Relaxed structures: Y3Al2InN6

The amount of O in Y3Al2InN6 was varied, by putting it in place of one N atom (next to 1 In and 3 Y) in cells of 36, 24 and 12 atoms. In each cell the atoms and the lattice relaxed.

Y3Al2InN6 (P31m), relaxed in LDA (Quantum ESPRESSO):
{"group": "P31m", "cell": {"a": 6.09, "c": 5.393}, "sites": [["Al", "2b", "1/3", "2/3", 0.0071], ["In", "1a", 0, 0, 0.9889], ["N", "1a", 0, 0, 0.3829], ["N", "2b", "1/3", "2/3", 0.3499], ["N", "3c", 0, 0.3692, 0.9137], ["Y", "3c", 0, 0.3407, 0.4879]]}

Y3Al2InN6 (P31m), relaxed in r2SCAN (VASP):
{"group": "P31m", "cell": {"a": 6.152, "c": 5.489}, "sites": [["Al", "2b", "1/3", "2/3", 0.0089], ["In", "1a", 0, 0, 0.9919], ["N", "1a", 0, 0, 0.3848], ["N", "2b", "1/3", "2/3", 0.3471], ["N", "3c", 0, 0.3722, 0.9126], ["Y", "3c", 0, 0.3416, 0.4882]]}

O substituting for N (next to 1 In and 3 Y) in Y3Al2InN6 (P31m), 5.56% O, relaxed in PBEsol (VASP):
{"group": "R3m", "cell": {"a": 10.711, "c": 16.087}, "sites": [["Al", "18c", 0, 0.3336, 0.0022], ["In", "3a", 0, 0, 0.3301], ["In", "3a", 0, 0, 0.6631], ["In", "3a", 0, 0, 0.9836], ["N", "3a", 0, 0, 0.4637], ["N", "3a", 0, 0, 0.7992], ["N", "9b", 0.0797, 0.5398, 0.9703], ["N", "9b", 0.0842, 0.5421, 0.3072], ["N", "9b", 0.0857, 0.5428, 0.6376], ["N", "18c", 0, 0.3362, 0.7852], ["O", "3a", 0, 0, 0.1216], ["Y", "9b", 0.1042, 0.5521, 0.4938], ["Y", "9b", 0.1064, 0.5532, 0.1641], ["Y", "9b", 0.1085, 0.5543, 0.8287]]}

O substituting for N (next to 1 In and 3 Y) in Y3Al2InN6 (P31m), 5.56% O, relaxed in r2SCAN (VASP):
{"group": "R3m", "cell": {"a": 10.727, "c": 16.259}, "sites": [["Al", "18c", 0.0006, 0.3323, 0.6697], ["In", "3a", 0, 0, 0.3289], ["In", "3a", 0, 0, 0.6637], ["In", "3a", 0, 0, 0.9852], ["N", "3a", 0, 0, 0.4614], ["N", "3a", 0, 0, 0.798], ["N", "9b", 0.0719, 0.5359, 0.9712], ["N", "9b", 0.084, 0.542, 0.3065], ["N", "9b", 0.0856, 0.5428, 0.6373], ["N", "18c", 0.0015, 0.3374, 0.7845], ["O", "3a", 0, 0, 0.1191], ["Y", "9b", 0.1041, 0.552, 0.4944], ["Y", "9b", 0.106, 0.553, 0.1631], ["Y", "9b", 0.1093, 0.5546, 0.8308]]}

O substituting for N (next to 1 In and 3 Y) in Y3Al2InN6 (P31m), 8.33% O, relaxed in PBEsol (VASP):
{"group": "P31m", "cell": {"a": 6.203, "c": 10.66}, "sites": [["Al", "2b", "1/3", "2/3", 0.0049], ["Al", "2b", "1/3", "2/3", 0.5019], ["In", "1a", 0, 0, 0.4929], ["In", "1a", 0, 0, 0.9769], ["N", "1a", 0, 0, 0.6968], ["N", "2b", "1/3", "2/3", 0.1814], ["N", "2b", "1/3", "2/3", 0.6776], ["N", "3c", 0, 0.371, 0.9602], ["N", "3c", 0, 0.3907, 0.4561], ["O", "1a", 0, 0, 0.1825], ["Y", "3c", 0, 0.3363, 0.2463], ["Y", "3c", 0, 0.3437, 0.7408]]}

O substituting for N (next to 1 In and 3 Y) in Y3Al2InN6 (P31m), 8.33% O, relaxed in r2SCAN (VASP):
{"group": "P31m", "cell": {"a": 6.208, "c": 10.793}, "sites": [["Al", "2b", "1/3", "2/3", 0.0062], ["Al", "2b", "1/3", "2/3", 0.5031], ["In", "1a", 0, 0, 0.4924], ["In", "1a", 0, 0, 0.9796], ["N", "1a", 0, 0, 0.6933], ["N", "2b", "1/3", "2/3", 0.1798], ["N", "2b", "1/3", "2/3", 0.6763], ["N", "3c", 0, 0.3718, 0.9597], ["N", "3c", 0, 0.3989, 0.4556], ["O", "1a", 0, 0, 0.1807], ["Y", "3c", 0, 0.3366, 0.2483], ["Y", "3c", 0, 0.3435, 0.7411]]}

O substituting for N (next to 1 In and 3 Y) in Y3Al2InN6 (P31m), 16.7% O, spin-polarized, relaxed in PBEsol (VASP):
{"group": "P31m", "cell": {"a": 6.201, "c": 5.324}, "sites": [["Al", "2b", "1/3", "2/3", 0.9893], ["In", "1a", 0, 0, 0.0498], ["N", "2b", "1/3", "2/3", 0.6316], ["N", "3c", 0, 0.3949, 0.0813], ["O", "1a", 0, 0, 0.65], ["Y", "3c", 0, 0.3357, 0.5079]]}

O substituting for N (next to 1 In and 3 Y) in Y3Al2InN6 (P31m), 16.7% O, spin-polarized, relaxed in LDA (Quantum ESPRESSO):
{"group": "P31m", "cell": {"a": 6.15, "c": 5.272}, "sites": [["Al", "2b", "1/3", "2/3", 0.989], ["In", "1a", 0, 0, 0.0521], ["N", "2b", "1/3", "2/3", 0.6304], ["N", "3c", 0, 0.3927, 0.0793], ["O", "1a", 0, 0, 0.6556], ["Y", "3c", 0, 0.3341, 0.5083]]}

O substituting for N (next to 1 In and 3 Y) in Y3Al2InN6 (P31m), 16.7% O, spin-polarized, relaxed in r2SCAN (VASP):
{"group": "P31m", "cell": {"a": 6.193, "c": 5.398}, "sites": [["Al", "2b", "1/3", "2/3", 0.9858], ["In", "1a", 0, 0, 0.0515], ["N", "2b", "1/3", "2/3", 0.6335], ["N", "3c", 0, 0.3995, 0.0808], ["O", "1a", 0, 0, 0.6608], ["Y", "3c", 0, 0.3341, 0.5053]]}
